Relaxed structures: HfN

A uniaxial stress strained HfN along [001]. Positive strain is tensile. The atoms and the rest of the lattice relaxed, so that the only stress is the imposed one.

HfN (Fm-3m), -1% uniaxial strain along [001], relaxed in PBE (VASP):
{"group": "I4/mmm", "cell": {"a": 3.212, "c": 4.489}, "sites": [["Hf", "2a", 0, 0, 0], ["N", "2b", 0, 0, 0.5]]}

HfN (Fm-3m), -2% uniaxial strain along [001], relaxed in PBE (VASP):
{"group": "I4/mmm", "cell": {"a": 3.218, "c": 4.444}, "sites": [["Hf", "2a", 0, 0, 0], ["N", "2b", 0, 0, 0.5]]}

HfN (Fm-3m), -3% uniaxial strain along [001], relaxed in PBE (VASP):
{"group": "I4/mmm", "cell": {"a": 3.225, "c": 4.398}, "sites": [["Hf", "2a", 0, 0, 0], ["N", "2b", 0, 0, 0.5]]}

HfN (Fm-3m), -3% uniaxial strain along [001], other dimensions held, relaxed in PBE (VASP):
{"group": "I4/mmm", "cell": {"a": 3.206, "c": 4.398}, "sites": [["Hf", "2a", 0, 0, 0], ["N", "2b", 0, 0, 0.5]]}
